Relaxed structures: Rb4OBr2

In Rb4OBr2, a fraction x of the Rb atoms was replaced by Cs. Every composition used one cell of 7 atoms with 4 of these sites, and the atoms and the lattice relaxed.

Rb4OBr2 (I4/mmm), relaxed in HSE06 (VASP):
{"group": "I4/mmm", "cell": {"a": 5.482, "c": 17.384}, "sites": [["Br", "4e", 0, 0, 0.3575], ["O", "2a", 0, 0, 0], ["Rb", "4c", 0, 0.5, 0], ["Rb", "4e", 0, 0, 0.1541]]}

Rb4OBr2 (I4/mmm), relaxed in PBEsol (VASP):
{"group": "I4/mmm", "cell": {"a": 5.413, "c": 17.084}, "sites": [["Br", "4e", 0, 0, 0.3591], ["O", "2a", 0, 0, 0], ["Rb", "4c", 0, 0.5, 0], ["Rb", "4e", 0, 0, 0.1552]]}

Rb4OBr2 (I4/mmm), relaxed in r2SCAN (VASP):
{"group": "I4/mmm", "cell": {"a": 5.445, "c": 17.301}, "sites": [["Br", "4e", 0, 0, 0.3584], ["O", "2a", 0, 0, 0], ["Rb", "4c", 0, 0.5, 0], ["Rb", "4e", 0, 0, 0.1549]]}

CsRb3OBr2 (Immm), unstable to distortion according to a learned potential, relaxed in PBEsol (VASP):
{"group": "Immm", "cell": {"a": 5.461, "b": 5.651, "c": 17.15}, "sites": [["Br", "4i", 0, 0, 0.3565], ["Cs", "2d", 0, 0.5, 0], ["O", "2a", 0, 0, 0], ["Rb", "2b", 0, 0.5, 0.5], ["Rb", "4i", 0, 0, 0.1552]]}

CsRb3OBr2 (Immm), unstable to distortion according to a learned potential, relaxed in r2SCAN (VASP):
{"group": "Immm", "cell": {"a": 5.495, "b": 5.692, "c": 17.41}, "sites": [["Br", "4i", 0, 0, 0.3552], ["Cs", "2d", 0, 0.5, 0], ["O", "2a", 0, 0, 0], ["Rb", "2b", 0, 0.5, 0.5], ["Rb", "4i", 0, 0, 0.1547]]}

Cs2Rb2OBr2 (I4/mmm), relaxed in HSE06 (VASP):
{"group": "I4/mmm", "cell": {"a": 5.551, "c": 18.137}, "sites": [["Br", "4e", 0, 0, 0.3658], ["Cs", "4e", 0, 0, 0.1525], ["O", "2a", 0, 0, 0], ["Rb", "4c", 0, 0.5, 0]]}

Cs2Rb2OBr2 (I4/mmm), relaxed in PBEsol (VASP):
{"group": "I4/mmm", "cell": {"a": 5.463, "c": 17.79}, "sites": [["Br", "4e", 0, 0, 0.367], ["Cs", "4e", 0, 0, 0.154], ["O", "2a", 0, 0, 0], ["Rb", "4c", 0, 0.5, 0]]}

Cs2Rb2OBr2 (I4/mmm), relaxed in r2SCAN (VASP):
{"group": "I4/mmm", "cell": {"a": 5.515, "c": 18.039}, "sites": [["Br", "4e", 0, 0, 0.367], ["Cs", "4e", 0, 0, 0.1538], ["O", "2a", 0, 0, 0], ["Rb", "4c", 0, 0.5, 0]]}

Cs3RbOBr2 (Immm), relaxed in PBEsol (VASP):
{"group": "Immm", "cell": {"a": 5.494, "b": 5.688, "c": 17.878}, "sites": [["Br", "4i", 0, 0, 0.3636], ["Cs", "2d", 0, 0.5, 0], ["Cs", "4i", 0, 0, 0.1541], ["O", "2a", 0, 0, 0], ["Rb", "2b", 0, 0.5, 0.5]]}

Cs3RbOBr2 (Immm), relaxed in r2SCAN (VASP):
{"group": "Immm", "cell": {"a": 5.547, "b": 5.748, "c": 18.18}, "sites": [["Br", "4i", 0, 0, 0.3629], ["Cs", "2d", 0, 0.5, 0], ["Cs", "4i", 0, 0, 0.1537], ["O", "2a", 0, 0, 0], ["Rb", "2b", 0, 0.5, 0.5]]}

Cs4OBr2 (I4/mmm), relaxed in PBEsol (VASP):
{"group": "I4/mmm", "cell": {"a": 5.732, "c": 17.822}, "sites": [["Br", "4e", 0, 0, 0.3631], ["Cs", "4c", 0, 0.5, 0], ["Cs", "4e", 0, 0, 0.1542], ["O", "2a", 0, 0, 0]]}

Cs4OBr2 (I4/mmm), relaxed in r2SCAN (VASP):
{"group": "I4/mmm", "cell": {"a": 5.794, "c": 18.153}, "sites": [["Br", "4e", 0, 0, 0.3619], ["Cs", "4c", 0, 0.5, 0], ["Cs", "4e", 0, 0, 0.1538], ["O", "2a", 0, 0, 0]]}
